Computed properties of NaSrHgAs (F-43m)

This crystal was modelled from NaSrHgSb (F-43m) by replacing Sb by As.

Structure relaxed by PBEsol in the program GPAW. Relaxed separately: the hybrid HSE06 (VASP) and the machine-learned potential PET-MAD-S 1.6.

Computing times, on virtual CPUs of a shared Intel Xeon server
Method | k-points | One run
PBEsol (GPAW) | 6×6×6 | 30 s on 2 CPUs
r2SCAN (GPAW) | 6×6×6 | 61 s on 2 CPUs
TASK (VASP) | 6×6×6 | not given
r2SCANh (VASP) | 3×3×3 | not given
HSE06 (VASP) | 3×3×3 | not given
RPA@r2SCAN (VASP) | n/a | not given
PET-MAD-S 1.6 | n/a | under 1 s on 1 CPU
One run is the wall time to compute the 4-atom cell from scratch, at fixed geometry with those k-points, plus any analysis of its bands, orbitals and charges, which differs between methods. Semilocal runs correct the energies, forces and stresses of r2SCANh (VASP) and HSE06 (VASP) for a coarse k-mesh, and a single run's time leaves them out. The RPA's time for a cell covers about twenty starts of its program, on the primitive cell and several k-meshes, which count as one run.

Spin-orbit coupling is left out of the properties listed below, though the crystal holds Hg. The HSE06 k-mesh is coarse, which can put its gap about 0.05 eV off.

data_NaSrHgAs
_symmetry_space_group_name_H-M 'F-43m'
_symmetry_Int_Tables_number 216
_cell_length_a 7.433
_cell_length_b 7.433
_cell_length_c 7.433
_cell_angle_alpha 90
_cell_angle_beta 90
_cell_angle_gamma 90
loop_
_atom_site_label
_atom_site_fract_x
_atom_site_fract_y
_atom_site_fract_z
Na1 0 0 0
Sr1 0 0 0.5
As1 0.25 0.25 0.75
Hg1 0.25 0.25 0.25

Property | Method and value
Band gap (eV) | PBEsol gives 0.39, HSE06 gives 0.80
Formation energy (eV/atom) | PBEsol gives −0.634, HSE06 gives −0.685, PET-MAD-S 1.6 gives −0.742
Volume per atom (Å³) | PBEsol gives 25.67, HSE06 gives 26.73, PET-MAD-S 1.6 gives 26.57
Bulk modulus (GPa) | PBEsol gives 37, PET-MAD-S 1.6 gives 35
Harmonic-mean electron mass (m_e) | PBEsol gives 0.226, HSE06 gives 0.224
Harmonic-mean hole mass (m_e) | PBEsol gives 0.27, HSE06 gives 0.27

In PBEsol the gap is direct; the valence edge is mainly As p and Hg s. TASK in the program VASP disagrees on the band gap, giving 1.59 eV.

At 0 K, PBEsol finds no imaginary vibration at the zone centre. The RPA's numerical error is about 5 meV per atom in a crystal with a clear gap and 15 in one without, or at times three times that, so it doesn't resolve smaller differences. In RPA@r2SCAN (VASP), at the PBEsol geometry and so with some strain energy, this crystal's formation energy from the elements is −0.734 eV/atom.